Relaxed structures: Pb2HfTiO6

In Pb2HfTiO6, every Ti atom was replaced by Zr, Nb or Sn. Each began in the structure of Pb2HfTiO6, and the atoms and the lattice relaxed within its symmetry.

Pb2HfNbO6 (P4/mmm), unstable to distortion according to a learned potential, relaxed in PBEsol (VASP):
{"group": "P4/mmm", "cell": {"a": 4.071, "c": 8.158}, "sites": [["Hf", "1c", 0.5, 0.5, 0], ["Nb", "1d", 0.5, 0.5, 0.5], ["O", "2e", 0, 0.5, 0.5], ["O", "2f", 0, 0.5, 0], ["O", "2h", 0.5, 0.5, 0.254], ["Pb", "2g", 0, 0, 0.2479]]}

Pb2HfZrO6 (P4/mmm), held on the lattice of Pb2HfTiO6, relaxed in PBEsol (VASP):
{"group": "P4/mmm", "cell": {"a": 4.035, "c": 7.985}, "sites": [["Hf", "1c", 0.5, 0.5, 0], ["O", "2e", 0, 0.5, 0.5], ["O", "2f", 0, 0.5, 0], ["O", "2h", 0.5, 0.5, 0.2487], ["Pb", "2g", 0, 0, 0.2491], ["Zr", "1d", 0.5, 0.5, 0.5]]}
